Relaxed structures: Pd4AuAl

One point defect at a time was put into Pd4AuAl: Au vacancy; H interstitial. The perfect cell has 36 atoms. Its lattice was held, and the atoms relaxed.

Pd4AuAl (C2/m), relaxed in r2SCAN:
{"group": "C2/m", "cell": {"a": 9.331, "b": 8.488, "c": 4.709, "beta": 103.68}, "sites": [["Al", "4i", 0.1313, 0, 0.8642], ["Au", "4i", 0.129, 0.5, 0.369], ["Pd", "8j", 0.1138, 0.1589, 0.3529], ["Pd", "8j", 0.1314, 0.3345, 0.8699]]}

Pd4AuAl (C2/m), relaxed in PBEsol:
{"group": "C2/m", "cell": {"a": 9.25, "b": 8.381, "c": 4.695, "beta": 103.04}, "sites": [["Al", "4i", 0.1316, 0, 0.8647], ["Au", "4i", 0.1283, 0.5, 0.3703], ["Pd", "8j", 0.116, 0.1602, 0.3566], ["Pd", "8j", 0.13, 0.3334, 0.8708]]}

A neutral Au vacancy in Pd4AuAl (C2/m), 36-atom cell, relaxed in r2SCAN:
35
Lattice="0 8.4877 0 -5.8185 -4.2438 4.5251 8.1774 0 4.6457" pbc="T T T"
Pd 0.693 1.336 1.686
Au 0.768 4.244 1.693
Pd 0.693 7.151 1.686
Au -1.952 4.244 2.891
Pd -1.808 -1.356 2.974
Pd -1.808 1.356 2.974
Pd 2.863 2.898 2.978
Pd 2.863 5.589 2.978
Al 0.27 0 3.925
Al -4.449 4.244 3.942
Pd -4.443 -1.423 3.952
Pd -4.443 1.423 3.952
Pd 4.856 1.387 4.002
Pd 0.232 2.85 3.995
Al 4.917 4.244 3.994
Pd 0.232 5.637 3.995
Pd 4.856 7.1 4.002
Pd 2.158 -1.355 5.088
Pd 2.158 1.355 5.088
Pd -2.558 -2.871 5.224
Al -2.532 0 5.17
Pd 6.8 2.825 5.224
Pd -2.558 2.871 5.224
Al 2.131 4.244 5.217
Pd 6.8 5.663 5.224
Al 6.809 0 5.267
Pd -0.495 -1.354 6.175
Pd -0.495 1.354 6.175
Pd 4.155 2.889 6.21
Pd 4.155 5.598 6.21
Au 4.293 0 6.295
Au -0.421 4.244 6.274
Au 1.6 0 7.446
Pd 1.691 -2.892 7.521
Pd 1.691 2.892 7.521

A neutral Au vacancy in Pd4AuAl (C2/m), 36-atom cell, relaxed in PBEsol:
35
Lattice="0 8.3807 0 -5.7458 -4.1904 4.496 8.1284 0 4.6842" pbc="T T T"
Pd 0.712 1.33 1.696
Au 0.763 4.19 1.704
Pd 0.712 7.05 1.696
Pd -1.79 -1.349 2.943
Pd -1.79 1.349 2.943
Au -1.909 4.19 2.87
Pd 2.833 2.848 2.974
Pd 2.833 5.533 2.974
Pd -4.399 -1.411 3.933
Al 0.305 0 3.924
Pd -4.399 1.411 3.933
Al -4.387 4.19 3.916
Pd 4.817 1.379 4.03
Pd 0.234 2.804 4
Al 4.893 4.19 4.021
Pd 0.234 5.576 4
Pd 4.817 7.002 4.03
Pd 2.175 -1.352 5.108
Pd 2.175 1.352 5.108
Pd -2.493 -2.824 5.195
Al -2.484 0 5.151
Pd -2.493 2.824 5.195
Al 2.132 4.19 5.227
Al 6.77 0 5.294
Pd 6.78 2.78 5.252
Pd 6.78 5.601 5.252
Pd -0.448 -1.347 6.19
Pd -0.448 1.347 6.19
Pd 4.167 2.843 6.248
Pd 4.167 5.538 6.248
Au 4.279 0 6.321
Au -0.4 4.19 6.281
Pd 1.696 -2.845 7.513
Au 1.626 0 7.451
Pd 1.696 2.845 7.513

A neutral H interstitial in Pd4AuAl (C2/m), 36-atom cell, relaxed in r2SCAN:
37
Lattice="0 8.4877 0 -5.8185 -4.2438 4.5251 8.1774 0 4.6457" pbc="T T T"
Pd 0.655 1.371 1.623
Pd 0.652 7.167 1.601
Au 0.777 4.239 1.684
Pd -1.809 -1.32 2.936
Au 2.757 0.047 2.894
Pd -1.831 1.374 2.917
Au -1.946 4.258 2.855
Pd 2.849 2.894 2.98
Pd 2.906 5.577 2.951
H 1.553 6.565 3.563
Pd -4.448 -1.407 3.925
Pd -4.44 1.407 3.947
Al -4.441 4.263 3.915
Al 0.191 0.094 3.961
Pd 4.892 1.423 4.026
Pd 0.208 2.842 3.978
Al 4.912 4.226 4.011
Pd 0.176 5.628 3.984
Pd 4.904 7.104 4.032
Pd -2.529 -2.824 5.132
Pd -2.521 2.853 5.132
Pd 2.124 -1.37 5.18
Al -2.537 0.005 5.152
Al 6.798 0.025 5.248
Pd 2.136 1.431 5.191
Pd 6.808 2.852 5.22
Al 2.13 4.209 5.228
Pd 6.803 5.658 5.229
Pd -0.513 -1.323 6.187
Pd -0.485 1.368 6.2
Pd 4.174 2.898 6.237
Pd 4.151 5.594 6.201
Au 4.279 0.009 6.296
Au -0.378 4.248 6.268
Pd 1.694 -2.882 7.533
Au 1.585 0.014 7.474
Pd 1.712 2.909 7.563

A neutral H interstitial in Pd4AuAl (C2/m), 36-atom cell, relaxed in PBEsol:
37
Lattice="0 8.3807 0 -5.7458 -4.1904 4.496 8.1284 0 4.6842" pbc="T T T"
Pd 0.671 1.356 1.639
Pd 0.673 7.057 1.631
Au 0.772 4.186 1.695
Au -1.905 4.202 2.842
Pd -1.797 -1.319 2.912
Au 2.754 0.039 2.905
Pd -1.813 1.363 2.897
Pd 2.824 2.845 2.978
Pd 2.88 5.511 2.953
H 1.532 6.551 3.507
Pd -4.403 -1.394 3.911
Pd -4.397 1.399 3.926
Al -4.38 4.204 3.894
Al 0.208 0.089 3.968
Pd 0.216 2.799 3.983
Al 4.89 4.178 4.037
Pd 0.186 5.565 3.992
Pd 4.856 1.41 4.053
Pd 4.867 7.003 4.058
Pd -2.471 -2.784 5.118
Al -2.495 0.002 5.14
Pd -2.459 2.806 5.116
Pd 2.147 -1.371 5.187
Pd 2.157 1.416 5.197
Pd 6.786 2.807 5.25
Al 2.137 4.169 5.233
Al 6.761 0.019 5.28
Pd 6.785 5.594 5.257
Pd -0.463 -1.319 6.2
Pd -0.435 1.36 6.211
Pd 4.167 5.538 6.246
Au 4.266 0.008 6.321
Pd 4.179 2.854 6.267
Au -0.35 4.195 6.271
Pd 1.702 -2.836 7.528
Au 1.614 0.011 7.474
Pd 1.717 2.861 7.551
